Relaxed structures: Ba2TiS3Se

In Ba2TiS3Se, one Se atom in 5 was replaced by Cl, Sb or Te. All runs used one cell of 35 atoms, in which the atoms and the lattice relaxed.

Ba2TiS3Se (Immm), relaxed in HSE06:
{"group": "Immm", "cell": {"a": 4.749, "b": 4.958, "c": 15.684}, "sites": [["Ba", "4i", 0, 0, 0.3558], ["S", "2b", 0, 0.5, 0.5], ["S", "4i", 0, 0, 0.1578], ["Se", "2d", 0, 0.5, 0], ["Ti", "2a", 0, 0, 0]]}

Ba2TiS3Se (Immm), relaxed in HISS:
{"group": "Immm", "cell": {"a": 4.74, "b": 4.944, "c": 15.644}, "sites": [["Ba", "4i", 0, 0, 0.3556], ["S", "2b", 0, 0.5, 0.5], ["S", "4i", 0, 0, 0.1574], ["Se", "2d", 0, 0.5, 0], ["Ti", "2a", 0, 0, 0]]}

Cl substituting for Se in Ba2TiS3Se (Immm), 1 in 5, spin-polarized, relaxed in r2SCAN:
{"group": "C2/m", "cell": {"a": 15.142, "b": 15.735, "c": 10.743, "beta": 133.45}, "sites": [["Ba", "4h", 0, 0.3555, 0.5], ["Ba", "8j", 0.0992, 0.1437, 0.8995], ["Ba", "8j", 0.1995, 0.3557, 0.2995], ["Cl", "2a", 0, 0, 0], ["S", "2b", 0, 0.5, 0], ["S", "4h", 0, 0.1591, 0.5], ["S", "4i", 0.0978, 0, 0.3942], ["S", "4i", 0.2057, 0.5, 0.8067], ["S", "8j", 0.0985, 0.3412, 0.8973], ["S", "8j", 0.1934, 0.1577, 0.2904], ["Se", "4i", 0.098, 0.5, 0.3995], ["Se", "4i", 0.1999, 0, 0.797], ["Ti", "2c", 0, 0, 0.5], ["Ti", "4i", 0.1032, 0.5, 0.9059], ["Ti", "4i", 0.2085, 0, 0.312]]}

Cl substituting for Se in Ba2TiS3Se (Immm), 1 in 5, spin-polarized, relaxed in PBEsol (doubtful: it relaxed to a cell whose proportions differ from the given one's by over 8%):
{"group": "C2/m", "cell": {"a": 14.951, "b": 15.497, "c": 10.603, "beta": 133.51}, "sites": [["Ba", "4h", 0, 0.356, 0.5], ["Ba", "8j", 0.099, 0.1435, 0.8993], ["Ba", "8j", 0.1992, 0.3562, 0.2993], ["Cl", "2a", 0, 0, 0], ["S", "2b", 0, 0.5, 0], ["S", "4h", 0, 0.1598, 0.5], ["S", "4i", 0.0982, 0, 0.395], ["S", "4i", 0.2055, 0.5, 0.8066], ["S", "8j", 0.0976, 0.3405, 0.896], ["S", "8j", 0.1925, 0.1586, 0.289], ["Se", "4i", 0.0981, 0.5, 0.3997], ["Se", "4i", 0.1999, 0, 0.7974], ["Ti", "2c", 0, 0, 0.5], ["Ti", "4i", 0.1027, 0.5, 0.9048], ["Ti", "4i", 0.207, 0, 0.3099]]}

Sb substituting for Se in Ba2TiS3Se (Immm), 1 in 5, relaxed in r2SCAN:
{"group": "C2/m", "cell": {"a": 14.809, "b": 15.999, "c": 10.805, "beta": 132.11}, "sites": [["Ba", "4h", 0, 0.1513, 0.5], ["Ba", "8j", 0.1071, 0.3562, 0.3026], ["Ba", "8j", 0.2177, 0.1505, 0.1296], ["S", "2b", 0, 0.5, 0], ["S", "4h", 0, 0.3427, 0.5], ["S", "4i", 0.1024, 0, 0.859], ["S", "4i", 0.1945, 0.5, 0.5857], ["S", "8j", 0.1176, 0.16, 0.33], ["S", "8j", 0.203, 0.3443, 0.0966], ["Sb", "2a", 0, 0, 0], ["Se", "4i", 0.0948, 0.5, 0.792], ["Se", "4i", 0.1823, 0, 0.6067], ["Ti", "2d", 0, 0.5, 0.5], ["Ti", "4i", 0.1163, 0, 0.3281], ["Ti", "4i", 0.1949, 0.5, 0.085]]}

Sb substituting for Se in Ba2TiS3Se (Immm), 1 in 5, relaxed in PBEsol (doubtful: it relaxed to a cell whose proportions differ from the given one's by over 8%):
{"group": "C2/m", "cell": {"a": 14.584, "b": 15.748, "c": 10.655, "beta": 131.91}, "sites": [["Ba", "4h", 0, 0.1514, 0.5], ["Ba", "8j", 0.1079, 0.3566, 0.3024], ["Ba", "8j", 0.2196, 0.1499, 0.1324], ["S", "2b", 0, 0.5, 0], ["S", "4h", 0, 0.342, 0.5], ["S", "4i", 0.1041, 0, 0.8593], ["S", "4i", 0.1949, 0.5, 0.5867], ["S", "8j", 0.1183, 0.1604, 0.331], ["S", "8j", 0.2038, 0.3434, 0.0979], ["Sb", "2a", 0, 0, 0], ["Se", "4i", 0.0934, 0.5, 0.7912], ["Se", "4i", 0.1823, 0, 0.6072], ["Ti", "2d", 0, 0.5, 0.5], ["Ti", "4i", 0.1155, 0, 0.3284], ["Ti", "4i", 0.1965, 0.5, 0.0858]]}

Sb substituting for Se in Ba2TiS3Se (Immm), 1 in 5, relaxed in HSE06:
{"group": "C2/m", "cell": {"a": 14.779, "b": 15.899, "c": 10.773, "beta": 132.06}, "sites": [["Ba", "4h", 0, 0.1515, 0.5], ["Ba", "8j", 0.1078, 0.3562, 0.3033], ["Ba", "8j", 0.2183, 0.15, 0.1306], ["S", "2b", 0, 0.5, 0], ["S", "4h", 0, 0.3432, 0.5], ["S", "4i", 0.1022, 0, 0.8612], ["S", "4i", 0.1941, 0.5, 0.5848], ["S", "8j", 0.1186, 0.1591, 0.3317], ["S", "8j", 0.2029, 0.345, 0.0967], ["Sb", "2a", 0, 0, 0], ["Se", "4i", 0.0949, 0.5, 0.7921], ["Se", "4i", 0.1818, 0, 0.6069], ["Ti", "2d", 0, 0.5, 0.5], ["Ti", "4i", 0.1167, 0, 0.3285], ["Ti", "4i", 0.1934, 0.5, 0.0841]]}

Te substituting for Se in Ba2TiS3Se (Immm), 1 in 5, relaxed in r2SCAN:
{"group": "C2/m", "cell": {"a": 15.14, "b": 15.821, "c": 10.773, "beta": 132.68}, "sites": [["Ba", "4h", 0, 0.3557, 0.5], ["Ba", "8j", 0.1022, 0.1471, 0.8957], ["Ba", "8j", 0.1996, 0.3549, 0.2993], ["S", "2b", 0, 0.5, 0], ["S", "4h", 0, 0.1584, 0.5], ["S", "4i", 0.1028, 0, 0.4057], ["S", "4i", 0.1957, 0.5, 0.7949], ["S", "8j", 0.1025, 0.3417, 0.904], ["S", "8j", 0.2082, 0.1581, 0.3116], ["Se", "4i", 0.0955, 0.5, 0.391], ["Se", "4i", 0.1983, 0, 0.7991], ["Te", "2a", 0, 0, 0], ["Ti", "2c", 0, 0, 0.5], ["Ti", "4i", 0.1058, 0.5, 0.9068], ["Ti", "4i", 0.2125, 0, 0.3203]]}

Te substituting for Se in Ba2TiS3Se (Immm), 1 in 5, relaxed in PBEsol (doubtful: it relaxed to a cell whose proportions differ from the given one's by over 8%):
{"group": "C2/m", "cell": {"a": 14.911, "b": 15.632, "c": 10.611, "beta": 132.73}, "sites": [["Ba", "4h", 0, 0.3555, 0.5], ["Ba", "8j", 0.1018, 0.1474, 0.8946], ["Ba", "8j", 0.1999, 0.3546, 0.3004], ["S", "2b", 0, 0.5, 0], ["S", "4h", 0, 0.1594, 0.5], ["S", "4i", 0.1024, 0, 0.4047], ["S", "4i", 0.1974, 0.5, 0.7966], ["S", "8j", 0.103, 0.3411, 0.9045], ["S", "8j", 0.2078, 0.1589, 0.3121], ["Se", "4i", 0.094, 0.5, 0.3899], ["Se", "4i", 0.1981, 0, 0.7976], ["Te", "2a", 0, 0, 0], ["Ti", "2c", 0, 0, 0.5], ["Ti", "4i", 0.106, 0.5, 0.908], ["Ti", "4i", 0.213, 0, 0.3201]]}

Te substituting for Se in Ba2TiS3Se (Immm), 1 in 5, relaxed in HSE06:
{"group": "C2/m", "cell": {"a": 15.1, "b": 15.722, "c": 10.745, "beta": 132.59}, "sites": [["Ba", "4h", 0, 0.3561, 0.5], ["Ba", "8j", 0.1024, 0.1468, 0.8955], ["Ba", "8j", 0.1999, 0.3549, 0.2996], ["S", "2b", 0, 0.5, 0], ["S", "4h", 0, 0.1578, 0.5], ["S", "4i", 0.1023, 0, 0.4055], ["S", "4i", 0.1952, 0.5, 0.7945], ["S", "8j", 0.103, 0.3423, 0.9049], ["S", "8j", 0.2086, 0.1572, 0.3125], ["Se", "4i", 0.0958, 0.5, 0.3909], ["Se", "4i", 0.1985, 0, 0.7991], ["Te", "2a", 0, 0, 0], ["Ti", "2c", 0, 0, 0.5], ["Ti", "4i", 0.1057, 0.5, 0.9068], ["Ti", "4i", 0.2126, 0, 0.3203]]}

Te substituting for Se in Ba2TiS3Se (Immm), 1 in 5, relaxed in HISS:
{"group": "C2/m", "cell": {"a": 15.074, "b": 15.681, "c": 10.725, "beta": 132.64}, "sites": [["Ba", "4h", 0, 0.3561, 0.5], ["Ba", "8j", 0.1019, 0.147, 0.8951], ["Ba", "8j", 0.2001, 0.3549, 0.2996], ["S", "2b", 0, 0.5, 0], ["S", "4h", 0, 0.1575, 0.5], ["S", "4i", 0.1025, 0, 0.4059], ["S", "4i", 0.1947, 0.5, 0.7937], ["S", "8j", 0.1028, 0.3428, 0.9045], ["S", "8j", 0.2081, 0.1569, 0.312], ["Se", "4i", 0.0962, 0.5, 0.3912], ["Se", "4i", 0.1985, 0, 0.7997], ["Te", "2a", 0, 0, 0], ["Ti", "2c", 0, 0, 0.5], ["Ti", "4i", 0.1051, 0.5, 0.9062], ["Ti", "4i", 0.2123, 0, 0.3194]]}
